Crystal record: Ce2YLuO6 (Pm)

This crystal was modelled from La2YLuO6 (Pm; itself made from La2O3 by substitution) by replacing La by Ce.

How was it computed?
PBE: plane-wave DFT (VASP), gave the structure
MACE-MPA-0: machine-learned potential, relaxed for itself

Computing times, on virtual CPUs of a shared server
Method | k-points | One run
PBE (VASP) | 5×7×4 | 5.4 min on 12 CPUs
r2SCAN (VASP) | 5×7×4 | 27 min on 8 CPUs
MACE-MPA-0 | n/a | under 1 s on 1 CPU
One run is the wall time to compute the 10-atom cell from scratch, at fixed geometry with those k-points, plus any analysis of its bands, orbitals and charges, which differs between methods.

A machine-learned potential finds that this structure, once disturbed, distorts and gains at least 8 meV per atom. PBE often misses the gap of magnetic compounds like this one. PBE: The 4f electrons are frozen in the core as in Lu3+, so there are no 4f levels or moments. PBE (VASP): With the Lu_3 pseudopotential, Lu's bonds to O and F come out up to about 1% shorter than in all-electron runs with the same functional, and volumes up to 4% smaller. The spins were started parallel, and another order may lie lower.

What does the calculation predict?
Property | PBE | MACE-MPA-0
Formation energy (eV/atom) | −3.414 | −3.558
Spin moment per atom (μB) | 0.20 | n/a
Volume per atom (Å³) | 14.56 | 14.41

It has no band gap in PBE. r2SCAN in the program VASP disagrees on the band gap, giving 0.56 eV. PBEsol in the program GPAW has no result, as it didn't converge within the allowed steps.

What is known of its stability?
At 0 K, MACE-MPA-0 finds no imaginary vibration in a supercell of 80 atoms.

Where are the atoms?
{"space_group": "Pm (No. 6)", "abc_angstrom": [6.002, 3.759, 6.452], "angles": [90, 90.49, 90], "sites": [["O", "1b", 0.6312, 0.5, 0.8271], ["O", "1a", 0.3262, 0, 0.6734], ["O", "1a", 0.9934, 0, 0.0081], ["O", "1a", 0.6325, 0, 0.3382], ["O", "1b", 0.3402, 0.5, 0.1588], ["O", "1b", 0.0022, 0.5, 0.4974], ["Y", "1a", 0.2597, 0, 0.3304], ["Ce", "1a", 0.7779, 0, 0.6694], ["Ce", "1b", 0.7659, 0.5, 0.167], ["Lu", "1b", 0.2708, 0.5, 0.8302]]}